Ba3PbTi2Nb2O12 (I4mm)

This crystal was derived from Pb2TiNbO6 (Pmmm; itself made from PbTiO3 by substitution) by replacing 75% of the Pb by Ba in an ordered pattern.

Method
Structure relaxed by r2SCAN in the program VASP. Relaxed separately: the machine-learned potential MACE-MPA-0.

Computing times, on virtual CPUs of a shared Intel Xeon server
Method | k-points | One run
r2SCAN (VASP) | 6×6×6 | 2.8 min on 12 CPUs
MACE-MPA-0 | n/a | under 1 s on 1 CPU
One run is the wall time to compute the 20-atom cell from scratch, at fixed geometry with those k-points, plus any analysis of its bands, orbitals and charges, which differs between methods.

The density of states is a broadened average over interpolated bands, and can be 20% or more from the value at the Fermi level itself.

Structure
The crystal is tetragonal, I4mm (No. 107), with a = 5.718 Å, c = 16.156 Å. Its sites are O 8c (0.247, 0.247, 0.0020), 4b (0, 1/2, 0.3761), 8c (0.251, 0.251, 0.2512), 4b (0, 1/2, 0.1254); Ti 4b (0, 1/2, 0.0007); Nb 4b (0, 1/2, 0.2494); Ba 2a (0, 0, 0.3782), 2a (0, 0, 0.8783), 2a (0, 0, 0.6216); Pb 2a (0, 0, 0.1060).

Stability
At 0 K, MACE-MPA-0 finds no imaginary vibration in a supercell of 80 atoms. Its r2SCAN energy of mixing from Pb2TiNbO6 and Ba2TiNbO6 in the P4/mmm structure is −4 meV/atom.

Properties
Property | r2SCAN | MACE-MPA-0
Formation energy (eV/atom) | −3.104 | −2.881
Volume per atom (Å³) | 13.21 | 13.75
Bulk modulus (GPa) | n/a | 141
Density of states within 0.4 eV of E_F (states/eV per atom) | 0.23 | n/a

It has no band gap in r2SCAN, and the states at the Fermi level are mainly Ti d and Nb d.